Computed properties of CrPCl (P-6m2)

CrPCl was modelled from MoPCl (P-6m2; itself made from MoSe2 by substitution) by replacing Mo by Cr.

GPAW relaxed the cell in PBE+D3(BJ), with GPAW's PBE PAW data sets, plane waves to 550 eV, Gaussian smearing of 0.1 eV, D3(BJ) dispersion.

Computing times, on virtual CPUs of a shared server
Method | k-points | One run
PBE+D3(BJ) (GPAW) | 14×14×3 | 3.3 min on 6 CPUs
One run is the wall time to compute the 6-atom cell from scratch, at fixed geometry with those k-points, plus any analysis of its bands, orbitals and charges, which differs between methods.

A machine-learned potential finds that this structure, once disturbed, distorts and gains at least 114 meV per atom. The density of states is a broadened average over interpolated bands, and can be 20% or more from the value at the Fermi level itself. The formation energy's elemental references include orthorhombic P. The spins were started parallel, and another order may lie lower.

The crystal is hexagonal (P-6m2). Its primitive cell in POSCAR format:
CrPCl
1.0
3.0344 0 0
-1.5172 2.6278 0
0 0 11.9974
P Cl Cr
2 2 2
Direct
0.3333 0.6667 0.1304
0.3333 0.6667 0.8696
0 0 0.6304
0 0 0.3696
0.3333 0.6667 0.5
0 0 0

Formation energy (eV/atom): PBE+D3(BJ) gives −0.197
Spin moment per atom (μB): PBE+D3(BJ) gives 0.23
Volume per atom (Å³): PBE+D3(BJ) gives 15.94
Density of states at E_F (states/eV per atom): PBE+D3(BJ) gives 1.00

It has no band gap in PBE+D3(BJ), and the states at the Fermi level are mainly Cr d.